Relaxed structures: MgRhPtAl

In MgRhPtAl, every Rh atom was replaced by Cu, Ru or Au. Each began in the structure of MgRhPtAl, and the atoms and the lattice relaxed within its symmetry.

MgRhPtAl (F-43m), relaxed in rVV10 (Quantum ESPRESSO):
{"group": "F-43m", "cell": {"a": 6.184}, "sites": [["Al", "4b", 0, 0, 0.5], ["Mg", "4a", 0, 0, 0], ["Pt", "4d", 0.25, 0.25, 0.75], ["Rh", "4c", 0.25, 0.25, 0.25]]}

MgRhPtAl (F-43m), relaxed in OFR2 (VASP):
{"group": "F-43m", "cell": {"a": 6.079}, "sites": [["Al", "4b", 0, 0, 0.5], ["Mg", "4a", 0, 0, 0], ["Pt", "4d", 0.25, 0.25, 0.75], ["Rh", "4c", 0.25, 0.25, 0.25]]}

MgCuPtAl (F-43m), relaxed in PBEsol (our DFT code):
{"group": "F-43m", "cell": {"a": 6.113}, "sites": [["Al", "4b", 0, 0, 0.5], ["Cu", "4c", 0.25, 0.25, 0.25], ["Mg", "4a", 0, 0, 0], ["Pt", "4d", 0.25, 0.25, 0.75]]}

MgCuPtAl (F-43m), relaxed in rVV10 (Quantum ESPRESSO):
{"group": "F-43m", "cell": {"a": 6.203}, "sites": [["Al", "4b", 0, 0, 0.5], ["Cu", "4c", 0.25, 0.25, 0.25], ["Mg", "4a", 0, 0, 0], ["Pt", "4d", 0.25, 0.25, 0.75]]}

MgCuPtAl (F-43m), relaxed in OFR2 (VASP):
{"group": "F-43m", "cell": {"a": 6.1}, "sites": [["Al", "4b", 0, 0, 0.5], ["Cu", "4c", 0.25, 0.25, 0.25], ["Mg", "4a", 0, 0, 0], ["Pt", "4d", 0.25, 0.25, 0.75]]}

MgRuPtAl (F-43m), relaxed in PBEsol (our DFT code):
{"group": "F-43m", "cell": {"a": 6.075}, "sites": [["Al", "4b", 0, 0, 0.5], ["Mg", "4a", 0, 0, 0], ["Pt", "4d", 0.25, 0.25, 0.75], ["Ru", "4c", 0.25, 0.25, 0.25]]}

MgRuPtAl (F-43m), relaxed in rVV10 (Quantum ESPRESSO):
{"group": "F-43m", "cell": {"a": 6.169}, "sites": [["Al", "4b", 0, 0, 0.5], ["Mg", "4a", 0, 0, 0], ["Pt", "4d", 0.25, 0.25, 0.75], ["Ru", "4c", 0.25, 0.25, 0.25]]}

MgRuPtAl (F-43m), relaxed in OFR2 (VASP):
{"group": "F-43m", "cell": {"a": 6.071}, "sites": [["Al", "4b", 0, 0, 0.5], ["Mg", "4a", 0, 0, 0], ["Pt", "4d", 0.25, 0.25, 0.75], ["Ru", "4c", 0.25, 0.25, 0.25]]}

MgAuPtAl (F-43m), relaxed in PBEsol (our DFT code):
{"group": "F-43m", "cell": {"a": 6.288}, "sites": [["Al", "4b", 0, 0, 0.5], ["Au", "4c", 0.25, 0.25, 0.25], ["Mg", "4a", 0, 0, 0], ["Pt", "4d", 0.25, 0.25, 0.75]]}

MgAuPtAl (F-43m), relaxed in rVV10 (Quantum ESPRESSO):
{"group": "F-43m", "cell": {"a": 6.394}, "sites": [["Al", "4b", 0, 0, 0.5], ["Au", "4c", 0.25, 0.25, 0.25], ["Mg", "4a", 0, 0, 0], ["Pt", "4d", 0.25, 0.25, 0.75]]}

MgAuPtAl (F-43m), relaxed in OFR2 (VASP):
{"group": "F-43m", "cell": {"a": 6.276}, "sites": [["Al", "4b", 0, 0, 0.5], ["Au", "4c", 0.25, 0.25, 0.25], ["Mg", "4a", 0, 0, 0], ["Pt", "4d", 0.25, 0.25, 0.75]]}

MgAuPtAl (F-43m), held on the lattice of MgRhPtAl, relaxed in r2SCAN (our DFT code):
{"group": "F-43m", "cell": {"a": 6.098}, "sites": [["Al", "4b", 0, 0, 0.5], ["Au", "4c", 0.25, 0.25, 0.25], ["Mg", "4a", 0, 0, 0], ["Pt", "4d", 0.25, 0.25, 0.75]]}

MgAuPtAl (F-43m), held on the lattice of MgRhPtAl, relaxed in PBEsol (our DFT code):
{"group": "F-43m", "cell": {"a": 6.086}, "sites": [["Al", "4b", 0, 0, 0.5], ["Au", "4c", 0.25, 0.25, 0.25], ["Mg", "4a", 0, 0, 0], ["Pt", "4d", 0.25, 0.25, 0.75]]}

MgAuPtAl (F-43m), held on the lattice of MgRhPtAl, relaxed in rVV10 (Quantum ESPRESSO):
{"group": "F-43m", "cell": {"a": 6.184}, "sites": [["Al", "4b", 0, 0, 0.5], ["Au", "4c", 0.25, 0.25, 0.25], ["Mg", "4a", 0, 0, 0], ["Pt", "4d", 0.25, 0.25, 0.75]]}

MgAuPtAl (F-43m), held on the lattice of MgRhPtAl, relaxed in OFR2 (VASP):
{"group": "F-43m", "cell": {"a": 6.079}, "sites": [["Al", "4b", 0, 0, 0.5], ["Au", "4c", 0.25, 0.25, 0.25], ["Mg", "4a", 0, 0, 0], ["Pt", "4d", 0.25, 0.25, 0.75]]}
